Relaxed structures: CaPbS2

In CaPbS2, a fraction x of the Ca atoms was replaced by Ba. Every composition used one cell of 12 atoms with 3 of these sites, and the atoms and the lattice relaxed.

BaCa2Pb3S6 (C2/m), relaxed in PBEsol (our DFT code):
{"group": "C2/m", "cell": {"a": 7.243, "b": 12.487, "c": 7.241, "beta": 109.37}, "sites": [["Ba", "2a", 0, 0, 0], ["Ca", "4g", 0, 0.3343, 0], ["Pb", "2d", 0, 0.5, 0.5], ["Pb", "4h", 0, 0.1661, 0.5], ["S", "4i", 0.2243, 0.5, 0.2356], ["S", "8j", 0.2421, 0.3234, 0.7546]]}

BaCa2Pb3S6 (C2/m), relaxed in r2SCAN+rVV10+SOC (our DFT code):
{"group": "C2/m", "cell": {"a": 7.298, "b": 12.576, "c": 7.279, "beta": 109.36}, "sites": [["Ba", "2a", 0, 0, 0], ["Ca", "4g", 0, 0.3345, 0], ["Pb", "2d", 0, 0.5, 0.5], ["Pb", "4h", 0, 0.167, 0.5], ["S", "4i", 0.2224, 0.5, 0.2348], ["S", "8j", 0.2411, 0.3225, 0.7541]]}

BaCa2Pb3S6 (C2/m), relaxed in WC (SIESTA):
{"group": "C2/m", "cell": {"a": 7.272, "b": 12.54, "c": 7.269, "beta": 109.41}, "sites": [["Ba", "2a", 0, 0, 0], ["Ca", "4g", 0, 0.3339, 0], ["Pb", "2d", 0, 0.5, 0.5], ["Pb", "4h", 0, 0.165, 0.5], ["S", "4i", 0.2242, 0.5, 0.235], ["S", "8j", 0.2424, 0.3234, 0.7557]]}

Ba2CaPb3S6 (C2/m), relaxed in PBEsol (our DFT code):
{"group": "C2/m", "cell": {"a": 7.392, "b": 12.78, "c": 7.346, "beta": 109.53}, "sites": [["Ba", "4g", 0, 0.1672, 0], ["Ca", "2b", 0, 0.5, 0], ["Pb", "2c", 0, 0, 0.5], ["Pb", "4h", 0, 0.3361, 0.5], ["S", "4i", 0.2293, 0.5, 0.7433], ["S", "8j", 0.2387, 0.3442, 0.2481]]}

Ba2CaPb3S6 (C2/m), relaxed in r2SCAN+rVV10+SOC (our DFT code):
{"group": "C2/m", "cell": {"a": 7.457, "b": 12.9, "c": 7.379, "beta": 109.58}, "sites": [["Ba", "4g", 0, 0.1676, 0], ["Ca", "2b", 0, 0.5, 0], ["Pb", "2c", 0, 0, 0.5], ["Pb", "4h", 0, 0.3377, 0.5], ["S", "4i", 0.2277, 0.5, 0.7421], ["S", "8j", 0.2378, 0.3453, 0.2479]]}

BaPbS2 (R-3m), relaxed in r2SCAN (our DFT code):
{"group": "R-3m", "cell": {"a": 4.396, "c": 21.406}, "sites": [["Ba", "3a", 0, 0, 0], ["Pb", "3b", 0, 0, 0.5], ["S", "6c", 0, 0, 0.246]]}

BaPbS2 (R-3m), relaxed in r2SCAN+rVV10+SOC (our DFT code):
{"group": "R-3m", "cell": {"a": 4.374, "c": 21.256}, "sites": [["Ba", "3a", 0, 0, 0], ["Pb", "3b", 0, 0, 0.5], ["S", "6c", 0, 0, 0.246]]}

BaPbS2 (R-3m), relaxed in WC (SIESTA):
{"group": "R-3m", "cell": {"a": 4.358, "c": 21.177}, "sites": [["Ba", "3a", 0, 0, 0], ["Pb", "3b", 0, 0, 0.5], ["S", "6c", 0, 0, 0.2464]]}
